Relaxed structures: Y2Sc2AlN5

Films of Y2Sc2AlN5 with (100) faces were cut to different thicknesses. Each has the bulk's composition, and bare surfaces. Indices refer to the conventional cell of the ordered crystal (C2/m). The in-plane lattice was held at the bulk's, and all atoms relaxed.

Y2Sc2AlN5 (C2/m), relaxed in r2SCAN+SOC:
{"group": "C2/m", "cell": {"a": 10.746, "b": 3.219, "c": 7.974, "beta": 118.27}, "sites": [["Al", "2a", 0, 0, 0], ["N", "2c", 0, 0, 0.5], ["N", "4i", 0.0841, 0.5, 0.9051], ["N", "4i", 0.1966, 0, 0.3049], ["Sc", "4i", 0.1014, 0.5, 0.396], ["Y", "4i", 0.1985, 0, 0.7982]]}

The (100) surface of Y2Sc2AlN5 (C2/m), 4.7 Å film, relaxed in r2SCAN:
10
Lattice="7.9742 0 0 0 3.2191 0 0 0 16.725" pbc="T T F"
Y 0.063 1.61 6.685
N 3.761 1.61 6.943
Sc 4.861 0 7.344
N 1.212 0 7.451
Al 2.539 1.61 8.363
N 6.526 1.61 8.363
N 3.867 0 9.274
Sc 0.217 0 9.381
N 1.317 1.61 9.782
Y 5.015 1.61 10.04

The (100) surface of Y2Sc2AlN5 (C2/m), 4.7 Å film, relaxed in PBEsol:
10
Lattice="7.9289 0 0 0 3.2039 0 0 0 16.725" pbc="T T F"
Y 0.057 1.602 6.694
N 3.753 1.602 6.943
Sc 4.854 0 7.348
N 1.206 0 7.457
Al 2.525 1.602 8.363
N 6.489 1.602 8.363
N 3.843 0 9.268
Sc 0.195 0 9.377
N 1.296 1.602 9.782
Y 4.992 1.602 10.031

The (100) surface of Y2Sc2AlN5 (C2/m), 4.7 Å film, relaxed in r2SCAN+SOC:
10
Lattice="7.974 0 0 0 3.2191 0 0 0 16.725" pbc="T T F"
Y 0.063 1.61 6.686
N 3.761 1.61 6.943
Sc 4.86 0 7.344
N 1.212 0 7.451
Al 2.539 1.61 8.363
N 6.526 1.61 8.363
N 3.866 0 9.274
Sc 0.218 0 9.381
N 1.317 1.61 9.782
Y 5.015 1.61 10.039

The (100) surface of Y2Sc2AlN5 (C2/m), 9.4 Å film, relaxed in r2SCAN:
20
Lattice="7.9742 0 0 0 3.2191 0 0 0 21.4218" pbc="T T F"
Y 0.327 1.61 6.651
N 3.9 1.61 6.819
Sc 4.963 0 7.342
N 1.342 0 7.624
N 6.7 1.61 8.157
Al 2.754 1.61 8.284
N 3.719 0 9.221
Sc 7.86 0 9.33
Y 5.181 1.61 10.217
N 1.064 1.61 10.321
N 6.553 0 11.101
Y 2.437 0 11.205
Sc 7.731 1.61 12.092
N 3.898 1.61 12.201
Al 4.863 0 13.138
N 0.917 0 13.265
N 6.276 1.61 13.798
Sc 2.654 1.61 14.08
N 3.717 0 14.603
Y 7.29 0 14.771

The (100) surface of Y2Sc2AlN5 (C2/m), 9.4 Å film, relaxed in PBEsol:
20
Lattice="7.9289 0 0 0 3.2039 0 0 0 21.4218" pbc="T T F"
Y 0.29 1.602 6.669
N 3.821 1.602 6.877
Sc 4.9 0 7.375
N 1.29 0 7.649
N 6.628 1.602 8.188
Al 2.672 1.602 8.358
N 3.687 0 9.252
Sc 7.797 0 9.34
Y 5.141 1.602 10.205
N 1.068 1.602 10.293
N 6.506 0 11.129
Y 2.432 0 11.217
Sc 7.706 1.602 12.082
N 3.887 1.602 12.169
Al 4.902 0 13.064
N 0.946 0 13.234
N 6.284 1.602 13.773
Sc 2.673 1.602 14.047
N 3.753 0 14.544
Y 7.284 0 14.753

The (100) surface of Y2Sc2AlN5 (C2/m), 9.4 Å film, relaxed in r2SCAN+SOC:
20
Lattice="7.974 0 0 0 3.2191 0 0 0 21.4218" pbc="T T F"
Y 0.327 1.61 6.65
N 3.9 1.61 6.818
Sc 4.964 0 7.341
N 1.342 0 7.624
N 6.7 1.61 8.157
Al 2.755 1.61 8.283
N 3.719 0 9.221
Sc 7.86 0 9.33
Y 5.18 1.61 10.217
N 1.064 1.61 10.321
N 6.553 0 11.101
Y 2.437 0 11.205
Sc 7.731 1.61 12.092
N 3.898 1.61 12.201
Al 4.862 0 13.139
N 0.917 0 13.265
N 6.275 1.61 13.798
Sc 2.653 1.61 14.081
N 3.716 0 14.603
Y 7.29 0 14.772

The (100) surface of Y2Sc2AlN5 (C2/m), 14.1 Å film, relaxed in r2SCAN+SOC:
30
Lattice="7.974 0 0 0 3.2191 0 0 0 26.1185" pbc="T T F"
Y 0.317 1.61 6.648
N 3.908 1.61 6.784
Sc 4.973 0 7.31
N 1.34 0 7.609
Al 2.766 1.61 8.241
N 6.694 1.61 8.157
N 3.742 0 9.181
Sc 7.871 0 9.334
Y 5.182 1.61 10.192
N 1.041 1.61 10.286
Y 2.461 0 11.173
N 6.504 0 11.174
Sc 7.737 1.61 12.109
N 3.917 1.61 12.247
N 1.091 0 13.059
Al 5.078 0 13.059
N 6.239 1.61 13.872
Sc 2.419 1.61 14.009
N 3.652 0 14.944
Y 7.695 0 14.946
N 1.141 1.61 15.832
Y 4.974 1.61 15.927
Sc 2.285 0 16.784
N 6.414 0 16.937
Al 7.39 1.61 17.878
N 3.461 1.61 17.962
N 0.842 0 18.509
Sc 5.183 0 18.808
N 6.248 1.61 19.335
Y 1.865 1.61 19.47

The (100) surface of Y2Sc2AlN5 (C2/m), 18.8 Å film, relaxed in r2SCAN:
40
Lattice="7.9742 0 0 0 3.2191 0 0 0 30.8153" pbc="T T F"
Y 0.357 1.61 6.609
N 3.946 1.61 6.762
Sc 5.012 0 7.292
N 1.379 0 7.572
N 6.729 1.61 8.113
Al 2.798 1.61 8.212
N 3.772 0 9.165
Sc 7.89 0 9.287
Y 5.201 1.61 10.186
N 1.073 1.61 10.257
Y 2.468 0 11.136
N 6.569 0 11.08
Sc 7.737 1.61 12.05
N 3.902 1.61 12.252
N 1.102 0 13.057
Al 4.968 0 13.161
N 6.239 1.61 13.848
Sc 2.427 1.61 13.986
N 3.673 0 14.866
Y 7.676 0 14.88
N 1.048 1.61 15.949
Y 5.019 1.61 15.936
Sc 2.294 0 16.829
N 6.456 0 16.968
Al 7.727 1.61 17.654
N 3.619 1.61 17.758
N 0.819 0 18.563
Sc 4.958 0 18.765
Y 2.253 1.61 19.679
N 6.127 1.61 19.736
N 3.648 0 20.558
Y 7.494 0 20.63
Sc 4.805 1.61 21.529
N 0.949 1.61 21.65
Al 1.923 0 22.603
N 5.967 0 22.703
N 3.342 1.61 23.243
Sc 7.683 1.61 23.523
N 0.775 0 24.053
Y 4.364 0 24.206

The (100) surface of Y2Sc2AlN5 (C2/m), 18.8 Å film, relaxed in PBEsol:
40
Lattice="7.9289 0 0 0 3.2039 0 0 0 30.8153" pbc="T T F"
Y 0.295 1.602 6.675
N 3.858 1.602 6.862
Sc 4.934 0 7.371
N 1.312 0 7.636
N 6.643 1.602 8.193
Al 2.701 1.602 8.326
N 3.724 0 9.236
Sc 7.812 0 9.344
Y 5.152 1.602 10.217
N 1.064 1.602 10.276
N 6.503 0 11.148
Y 2.451 0 11.185
Sc 7.697 1.602 12.091
N 3.876 1.602 12.269
N 1.086 0 13.073
Al 4.985 0 13.121
N 6.22 1.602 13.854
Sc 2.407 1.602 14.01
N 3.635 0 14.89
Y 7.637 0 14.903
N 1.06 1.602 15.926
Y 4.986 1.602 15.912
Sc 2.288 0 16.806
N 6.403 0 16.961
N 3.608 1.602 17.743
Al 7.638 1.602 17.694
N 0.818 0 18.546
Sc 4.926 0 18.724
Y 2.243 1.602 19.631
N 6.12 1.602 19.668
N 3.63 0 20.54
Y 7.471 0 20.598
Sc 4.811 1.602 21.471
N 0.97 1.602 21.58
Al 1.993 0 22.489
N 5.98 0 22.622
N 3.382 1.602 23.179
Sc 7.689 1.602 23.444
N 0.836 0 23.953
Y 4.399 0 24.14

The (100) surface of Y2Sc2AlN5 (C2/m), 18.8 Å film, relaxed in r2SCAN+SOC:
40
Lattice="7.974 0 0 0 3.2191 0 0 0 30.8153" pbc="T T F"
Y 0.36 1.61 6.609
N 3.95 1.61 6.761
Sc 5.015 0 7.291
N 1.382 0 7.572
N 6.732 1.61 8.112
Al 2.802 1.61 8.21
N 3.774 0 9.165
Sc 7.892 0 9.286
Y 5.203 1.61 10.185
N 1.074 1.61 10.259
Y 2.469 0 11.135
N 6.571 0 11.078
Sc 7.738 1.61 12.048
N 3.903 1.61 12.253
N 1.103 0 13.057
Al 4.966 0 13.164
N 6.238 1.61 13.848
Sc 2.427 1.61 13.986
N 3.673 0 14.866
Y 7.676 0 14.878
N 1.048 1.61 15.949
Y 5.019 1.61 15.937
Sc 2.294 0 16.83
N 6.456 0 16.967
Al 7.728 1.61 17.651
N 3.618 1.61 17.758
N 0.818 0 18.562
Sc 4.957 0 18.767
Y 2.252 1.61 19.68
N 6.124 1.61 19.737
N 3.647 0 20.557
Y 7.492 0 20.63
Sc 4.803 1.61 21.529
N 0.947 1.61 21.651
Al 1.919 0 22.605
N 5.963 0 22.703
N 3.339 1.61 23.243
Sc 7.68 1.61 23.524
N 0.771 0 24.054
Y 4.361 0 24.206
